Zn4SSe2Te (I-42m)

This crystal was modelled from Zn4SSe2Te (I-4; itself made from ZnSe by substitution) by rearranging the S and Se atoms into a pattern of space group I-42m.

Structure relaxed by PBE in the program VASP. Also run on that structure: the hybrid HSE06@PBE (GPAW) and TASK (GPAW). Relaxed separately: the machine-learned potential MACE-MPA-0.

Computing times, on virtual CPUs of a shared server
Method | k-points | One run
PBE (VASP) | 6×6×6 | not given
TASK (GPAW) | 6×6×6 | 27 min on 4 CPUs
HSE06@PBE (GPAW) | 3×3×3 | 7.3 min on 2 CPUs
MACE-MPA-0 | n/a | under 1 s on 1 CPU
One run is the wall time to compute the 8-atom cell from scratch, at fixed geometry with those k-points, plus any analysis of its bands, orbitals and charges, which differs between methods.

Spin-orbit coupling is left out of the properties listed below, though the crystal holds Te. The formation energy's elemental references include the S8 molecule.

data_Zn4SSe2Te
_symmetry_space_group_name_H-M 'I-42m'
_symmetry_Int_Tables_number 121
_cell_length_a 5.778
_cell_length_b 5.778
_cell_length_c 11.519
_cell_angle_alpha 90
_cell_angle_beta 90
_cell_angle_gamma 90
loop_
_atom_site_label
_atom_site_fract_x
_atom_site_fract_y
_atom_site_fract_z
Se1 0 0.5 0.25
Zn1 0.2304 0.2304 0.126
S1 0 0 0
Te1 0 0 0.5

Zn has 1 S at 2.38, 2 Se at 2.50 and 1 Te at 2.64 Å.

Property | Method and value
Band gap (eV) | PBE gives 1.20, HSE06@PBE gives 2.12, TASK gives 2.68
Formation energy (eV/atom) | PBE gives −0.652, MACE-MPA-0 gives −0.670
Volume per atom (Å³) | PBE gives 24.04, MACE-MPA-0 gives 24.16
Bulk modulus (GPa) | MACE-MPA-0 gives 56
Harmonic-mean electron mass (m_e) | PBE gives 0.101
Harmonic-mean hole mass (m_e) | PBE gives 0.24

In PBE the gap is direct; the valence edge is mainly Se p and Te p.

At 0 K, MACE-MPA-0 finds no imaginary vibration in a supercell of 64 atoms.